Relaxed structures: PbCdS2

Hydrostatic pressure was applied to PbCdS2. The atoms and the lattice relaxed at each pressure.

PbCdS2 (R3m), unstable to distortion according to a learned potential, relaxed in SCAN (VASP):
{"group": "R3m", "cell": {"a": 4.177, "c": 46.892}, "sites": [["Cd", "3a", 0, 0, 0.244], ["Cd", "3a", 0, 0, 0.5066], ["Pb", "3a", 0, 0, 0.7571], ["Pb", "3a", 0, 0, 0.9955], ["S", "3a", 0, 0, 0.061], ["S", "3a", 0, 0, 0.3], ["S", "3a", 0, 0, 0.5623], ["S", "3a", 0, 0, 0.8235]]}

PbCdS2 (R3m), at 2 GPa, relaxed in PBE (VASP):
{"group": "R3m", "cell": {"a": 4.175, "c": 46.375}, "sites": [["Cd", "3a", 0, 0, 0.2447], ["Cd", "3a", 0, 0, 0.5061], ["Pb", "3a", 0, 0, 0.7572], ["Pb", "3a", 0, 0, 0.9965], ["S", "3a", 0, 0, 0.0607], ["S", "3a", 0, 0, 0.3006], ["S", "3a", 0, 0, 0.562], ["S", "3a", 0, 0, 0.8222]]}

PbCdS2 (R3m), at 4 GPa, relaxed in PBE (VASP):
{"group": "R3m", "cell": {"a": 4.103, "c": 46.12}, "sites": [["Cd", "3a", 0, 0, 0.245], ["Cd", "3a", 0, 0, 0.5062], ["Pb", "3a", 0, 0, 0.7576], ["Pb", "3a", 0, 0, 0.9971], ["S", "3a", 0, 0, 0.0604], ["S", "3a", 0, 0, 0.3005], ["S", "3a", 0, 0, 0.5616], ["S", "3a", 0, 0, 0.8217]]}

PbCdS2 (R3m), at 6 GPa, relaxed in PBE (VASP):
{"group": "R3m", "cell": {"a": 4.032, "c": 46.03}, "sites": [["Cd", "3a", 0, 0, 0.2455], ["Cd", "3a", 0, 0, 0.5064], ["Pb", "3a", 0, 0, 0.7579], ["Pb", "3a", 0, 0, 0.9977], ["S", "3a", 0, 0, 0.06], ["S", "3a", 0, 0, 0.3003], ["S", "3a", 0, 0, 0.5612], ["S", "3a", 0, 0, 0.821]]}

PbCdS2 (R3m), at 6 GPa, relaxed in SCAN (VASP):
{"group": "R3m", "cell": {"a": 3.975, "c": 46.097}, "sites": [["Cd", "3a", 0, 0, 0.4929], ["Cd", "3a", 0, 0, 0.7544], ["Pb", "3a", 0, 0, 0.0025], ["Pb", "3a", 0, 0, 0.242], ["S", "3a", 0, 0, 0.1789], ["S", "3a", 0, 0, 0.4389], ["S", "3a", 0, 0, 0.7002], ["S", "3a", 0, 0, 0.9402]]}
